Trigonal ScSnGeSbSe3S2 from first principles

ScSnGeSbSe3S2 was derived from ScGe2SbTe5 (P3m1; itself made from Ge2Sb2Te5 by substitution) by replacing Te by Se, then replacing 50% of the Ge by Sn in an ordered pattern, then replacing 40% of the Se by S in an ordered pattern.

Our DFT code relaxed the cell in rVV10, with our DFT code's soft PAW datasets, plane waves to 420 eV, Gaussian smearing of 0.02 eV. That geometry also served for the hybrid HSE06 (VASP).

Computing times, on virtual CPUs of a shared Intel Xeon (Granite Rapids) server
Method | k-points | One run
rVV10 (our DFT code) | 7×7×2 | 96 s on 1 CPU
HSE06 (VASP) | 4×4×1 | not given
One run is the wall time to compute the 9-atom cell from scratch, at fixed geometry with those k-points, plus any analysis of its bands, orbitals and charges, which differs between methods.

The HSE06 k-mesh misses a band edge, which was reached by a step of 0.20 eV along the rVV10 bands. The formation energy's elemental references include the S8 molecule. The geometry comes from the rVV10 functional, which tends to make lattice constants too large, by up to about 3%.

The crystal is trigonal (P3m1). Its primitive cell in POSCAR format:
ScSnGeSbSe3S2
1.0
2.0076 -3.4772 0
2.0076 3.4772 0
0 0 16.159
Sc Sn Ge Sb S Se
1 1 1 1 2 3
Direct
0 0 0.3235
0.3333 0.6667 0.9016
0.6667 0.3333 0.107
0 0 0.6623
0 0 0.0167
0.3333 0.6667 0.5778
0.6667 0.3333 0.789
0.3333 0.6667 0.2171
0.6667 0.3333 0.405

Sc has 6 Se at 2.67 to 2.89 Å; Sn has 3 S at 2.97 and 3 Se at 2.95 Å; Ge has 3 S at 2.74 and 3 Se at 2.92 Å.

Method | Band gap (eV) | Formation energy (eV/atom) | Volume per atom (Å³) | Harmonic-mean electron mass (m_e)
rVV10 | 0.70 | −0.718 | 25.07 | 0.565
HSE06 | 1.11 | n/a | n/a | n/a

In rVV10 the gap is indirect.

Its rVV10 energy of mixing from ScSnGeSbSe5 and ScSnGeSbS5 in the P3m1 structure is +32 meV/atom.